Relaxed structures: BaSrLuAsO6

In BaSrLuAsO6, every Lu atom was replaced by Sc, Y or In. Each began in the structure of BaSrLuAsO6, and the atoms and the lattice relaxed within its symmetry.

BaSrLuAsO6 (F-43m), relaxed in LDA (GPAW):
{"group": "F-43m", "cell": {"a": 7.977}, "sites": [["As", "4b", 0, 0, 0.5], ["Ba", "4d", 0.25, 0.25, 0.75], ["Lu", "4a", 0, 0, 0], ["O", "24f", 0, 0, 0.2686], ["Sr", "4c", 0.25, 0.25, 0.25]]}

BaSrLuAsO6 (F-43m), relaxed in MS-B86bl (VASP):
{"group": "F-43m", "cell": {"a": 8.138}, "sites": [["As", "4b", 0, 0, 0.5], ["Ba", "4d", 0.25, 0.25, 0.75], ["Lu", "4a", 0, 0, 0], ["O", "24f", 0, 0, 0.2697], ["Sr", "4c", 0.25, 0.25, 0.25]]}

BaSrLuAsO6 (F-43m), relaxed in HSE06 (VASP):
{"group": "F-43m", "cell": {"a": 8.057}, "sites": [["As", "4b", 0, 0, 0.5], ["Ba", "4d", 0.25, 0.25, 0.75], ["Lu", "4a", 0, 0, 0], ["O", "24f", 0, 0, 0.2712], ["Sr", "4c", 0.25, 0.25, 0.25]]}

BaSrScAsO6 (F-43m), relaxed in PBEsol (our DFT code):
{"group": "F-43m", "cell": {"a": 7.883}, "sites": [["As", "4b", 0, 0, 0.5], ["Ba", "4c", 0.25, 0.25, 0.25], ["O", "24f", 0, 0, 0.2644], ["Sc", "4a", 0, 0, 0], ["Sr", "4d", 0.25, 0.25, 0.75]]}

BaSrScAsO6 (F-43m), relaxed in LDA (GPAW):
{"group": "F-43m", "cell": {"a": 7.827}, "sites": [["As", "4b", 0, 0, 0.5], ["Ba", "4d", 0.25, 0.25, 0.75], ["O", "24f", 0, 0, 0.2636], ["Sc", "4a", 0, 0, 0], ["Sr", "4c", 0.25, 0.25, 0.25]]}

BaSrScAsO6 (F-43m), relaxed in MS-B86bl (VASP):
{"group": "F-43m", "cell": {"a": 7.999}, "sites": [["As", "4b", 0, 0, 0.5], ["Ba", "4c", 0.25, 0.25, 0.25], ["O", "24f", 0, 0, 0.2652], ["Sc", "4a", 0, 0, 0], ["Sr", "4d", 0.25, 0.25, 0.75]]}

BaSrScAsO6 (F-43m), relaxed in HSE06 (VASP):
{"group": "F-43m", "cell": {"a": 7.901}, "sites": [["As", "4b", 0, 0, 0.5], ["Ba", "4d", 0.25, 0.25, 0.75], ["O", "24f", 0, 0, 0.266], ["Sc", "4a", 0, 0, 0], ["Sr", "4c", 0.25, 0.25, 0.25]]}

BaSrYAsO6 (F-43m), relaxed in PBEsol (our DFT code):
{"group": "F-43m", "cell": {"a": 8.09}, "sites": [["As", "4b", 0, 0, 0.5], ["Ba", "4c", 0.25, 0.25, 0.25], ["O", "24f", 0, 0, 0.2712], ["Sr", "4d", 0.25, 0.25, 0.75], ["Y", "4a", 0, 0, 0]]}

BaSrYAsO6 (F-43m), relaxed in LDA (GPAW):
{"group": "F-43m", "cell": {"a": 8.028}, "sites": [["As", "4b", 0, 0, 0.5], ["Ba", "4d", 0.25, 0.25, 0.75], ["O", "24f", 0, 0, 0.2703], ["Sr", "4c", 0.25, 0.25, 0.25], ["Y", "4a", 0, 0, 0]]}

BaSrYAsO6 (F-43m), relaxed in MS-B86bl (VASP):
{"group": "F-43m", "cell": {"a": 8.194}, "sites": [["As", "4b", 0, 0, 0.5], ["Ba", "4c", 0.25, 0.25, 0.25], ["O", "24f", 0, 0, 0.2714], ["Sr", "4d", 0.25, 0.25, 0.75], ["Y", "4a", 0, 0, 0]]}

BaSrYAsO6 (F-43m), relaxed in HSE06 (VASP):
{"group": "F-43m", "cell": {"a": 8.1}, "sites": [["As", "4b", 0, 0, 0.5], ["Ba", "4d", 0.25, 0.25, 0.75], ["O", "24f", 0, 0, 0.2724], ["Sr", "4c", 0.25, 0.25, 0.25], ["Y", "4a", 0, 0, 0]]}

BaSrInAsO6 (F-43m), relaxed in PBEsol (our DFT code):
{"group": "F-43m", "cell": {"a": 7.972}, "sites": [["As", "4b", 0, 0, 0.5], ["Ba", "4d", 0.25, 0.25, 0.75], ["In", "4a", 0, 0, 0], ["O", "24f", 0, 0, 0.2676], ["Sr", "4c", 0.25, 0.25, 0.25]]}

BaSrInAsO6 (F-43m), relaxed in LDA (GPAW):
{"group": "F-43m", "cell": {"a": 7.911}, "sites": [["As", "4b", 0, 0, 0.5], ["Ba", "4d", 0.25, 0.25, 0.75], ["In", "4a", 0, 0, 0], ["O", "24f", 0, 0, 0.2666], ["Sr", "4c", 0.25, 0.25, 0.25]]}

BaSrInAsO6 (F-43m), relaxed in MS-B86bl (VASP):
{"group": "F-43m", "cell": {"a": 8.081}, "sites": [["As", "4b", 0, 0, 0.5], ["Ba", "4d", 0.25, 0.25, 0.75], ["In", "4a", 0, 0, 0], ["O", "24f", 0, 0, 0.2678], ["Sr", "4c", 0.25, 0.25, 0.25]]}

BaSrInAsO6 (F-43m), relaxed in HSE06 (VASP):
{"group": "F-43m", "cell": {"a": 7.977}, "sites": [["As", "4b", 0, 0, 0.5], ["Ba", "4c", 0.25, 0.25, 0.25], ["In", "4a", 0, 0, 0], ["O", "24f", 0, 0, 0.2688], ["Sr", "4d", 0.25, 0.25, 0.75]]}
